Relaxed structures: InAlPAs

In InAlPAs, one Al atom in 9 (site 1 of 3) was replaced by Si, Zn or Ga. All runs used one cell of 36 atoms, in which the atoms and the lattice relaxed.

Si substituting for Al (site 1 of 3) in InAlPAs (P3m1), 1 in 9, relaxed in r2SCAN (VASP):
{"group": "P31m", "cell": {"a": 7.088, "c": 20.12}, "sites": [["Al", "1a", 0, 0, 0.5066], ["Al", "2b", "1/3", "2/3", 0.5082], ["Al", "2b", "1/3", "2/3", 0.8197], ["Al", "3c", 0, 0.6651, 0.6699], ["As", "3c", 0, 0.665, 0.2139], ["As", "3c", 0, 0.6686, 0.5474], ["As", "3c", 0, 0.6715, 0.859], ["In", "1a", 0, 0, 0.1649], ["In", "2b", "1/3", "2/3", 0.1624], ["In", "3c", 0, 0.6656, 0.3448], ["In", "3c", 0, 0.6693, 0.9917], ["P", "1a", 0, 0, 0.0377], ["P", "1a", 0, 0, 0.3891], ["P", "1a", 0, 0, 0.7068], ["P", "2b", "1/3", "2/3", 0.035], ["P", "2b", "1/3", "2/3", 0.3905], ["P", "2b", "1/3", "2/3", 0.7028], ["Si", "1a", 0, 0, 0.8215]]}

Si substituting for Al (site 1 of 3) in InAlPAs (P3m1), 1 in 9, relaxed in PBEsol (VASP):
{"group": "P31m", "cell": {"a": 7.077, "c": 20.044}, "sites": [["Al", "1a", 0, 0, 0.5064], ["Al", "2b", "1/3", "2/3", 0.5084], ["Al", "2b", "1/3", "2/3", 0.8198], ["Al", "3c", 0, 0.6655, 0.6706], ["As", "3c", 0, 0.6645, 0.2136], ["As", "3c", 0, 0.6689, 0.5475], ["As", "3c", 0, 0.6723, 0.8592], ["In", "1a", 0, 0, 0.165], ["In", "2b", "1/3", "2/3", 0.162], ["In", "3c", 0, 0.6653, 0.3447], ["In", "3c", 0, 0.6697, 0.992], ["P", "1a", 0, 0, 0.0379], ["P", "1a", 0, 0, 0.3883], ["P", "1a", 0, 0, 0.7068], ["P", "2b", "1/3", "2/3", 0.0347], ["P", "2b", "1/3", "2/3", 0.3901], ["P", "2b", "1/3", "2/3", 0.7025], ["Si", "1a", 0, 0, 0.8217]]}

Zn substituting for Al (site 1 of 3) in InAlPAs (P3m1), 1 in 9, relaxed in r2SCAN (VASP):
{"group": "P31m", "cell": {"a": 7.046, "c": 20.255}, "sites": [["Al", "1a", 0, 0, 0.5085], ["Al", "2b", "1/3", "2/3", 0.5075], ["Al", "2b", "1/3", "2/3", 0.822], ["Al", "3c", 0, 0.6694, 0.6695], ["As", "3c", 0, 0.6657, 0.5466], ["As", "3c", 0, 0.6665, 0.8607], ["As", "3c", 0, 0.6679, 0.215], ["In", "1a", 0, 0, 0.1603], ["In", "2b", "1/3", "2/3", 0.1619], ["In", "3c", 0, 0.6648, 0.9896], ["In", "3c", 0, 0.6674, 0.3453], ["P", "1a", 0, 0, 0.0358], ["P", "1a", 0, 0, 0.3907], ["P", "1a", 0, 0, 0.7028], ["P", "2b", "1/3", "2/3", 0.0375], ["P", "2b", "1/3", "2/3", 0.3898], ["P", "2b", "1/3", "2/3", 0.7039], ["Zn", "1a", 0, 0, 0.8202]]}

Zn substituting for Al (site 1 of 3) in InAlPAs (P3m1), 1 in 9, relaxed in PBEsol (VASP):
{"group": "P31m", "cell": {"a": 7.031, "c": 20.194}, "sites": [["Al", "1a", 0, 0, 0.5086], ["Al", "2b", "1/3", "2/3", 0.5075], ["Al", "2b", "1/3", "2/3", 0.8225], ["Al", "3c", 0, 0.6691, 0.67], ["As", "3c", 0, 0.6656, 0.5468], ["As", "3c", 0, 0.6678, 0.2149], ["As", "3c", 0, 0.669, 0.8607], ["In", "1a", 0, 0, 0.1601], ["In", "2b", "1/3", "2/3", 0.1616], ["In", "3c", 0, 0.665, 0.9898], ["In", "3c", 0, 0.6675, 0.3452], ["P", "1a", 0, 0, 0.0357], ["P", "1a", 0, 0, 0.3904], ["P", "1a", 0, 0, 0.703], ["P", "2b", "1/3", "2/3", 0.0372], ["P", "2b", "1/3", "2/3", 0.3894], ["P", "2b", "1/3", "2/3", 0.704], ["Zn", "1a", 0, 0, 0.8198]]}

Ga substituting for Al (site 1 of 3) in InAlPAs (P3m1), 1 in 9, relaxed in r2SCAN (VASP):
{"group": "P31m", "cell": {"a": 7.064, "c": 20.191}, "sites": [["Al", "1a", 0, 0, 0.4934], ["Al", "2b", "1/3", "2/3", 0.1785], ["Al", "2b", "1/3", "2/3", 0.4934], ["Al", "3c", 0, 0.3333, 0.3315], ["As", "3c", 0, 0.3333, 0.4537], ["As", "3c", 0, 0.3333, 0.7859], ["As", "3c", 0, 0.3336, 0.1388], ["Ga", "1a", 0, 0, 0.1785], ["In", "1a", 0, 0, 0.8367], ["In", "2b", "1/3", "2/3", 0.8367], ["In", "3c", 0, 0.3332, 0.0078], ["In", "3c", 0, 0.3334, 0.6558], ["P", "1a", 0, 0, 0.2966], ["P", "1a", 0, 0, 0.6106], ["P", "1a", 0, 0, 0.9628], ["P", "2b", "1/3", "2/3", 0.2964], ["P", "2b", "1/3", "2/3", 0.6106], ["P", "2b", "1/3", "2/3", 0.9628]]}

Ga substituting for Al (site 1 of 3) in InAlPAs (P3m1), 1 in 9, relaxed in PBEsol (VASP):
{"group": "P31m", "cell": {"a": 7.055, "c": 20.136}, "sites": [["Al", "1a", 0, 0, 0.5065], ["Al", "2b", "1/3", "2/3", 0.5066], ["Al", "2b", "1/3", "2/3", 0.8217], ["Al", "3c", 0, 0.6667, 0.6689], ["As", "3c", 0, 0.6666, 0.214], ["As", "3c", 0, 0.6668, 0.5462], ["As", "3c", 0, 0.6672, 0.8614], ["Ga", "1a", 0, 0, 0.8216], ["In", "1a", 0, 0, 0.1632], ["In", "2b", "1/3", "2/3", 0.1631], ["In", "3c", 0, 0.6666, 0.3441], ["In", "3c", 0, 0.6669, 0.9924], ["P", "1a", 0, 0, 0.0372], ["P", "1a", 0, 0, 0.3889], ["P", "1a", 0, 0, 0.7035], ["P", "2b", "1/3", "2/3", 0.0371], ["P", "2b", "1/3", "2/3", 0.389], ["P", "2b", "1/3", "2/3", 0.7035]]}
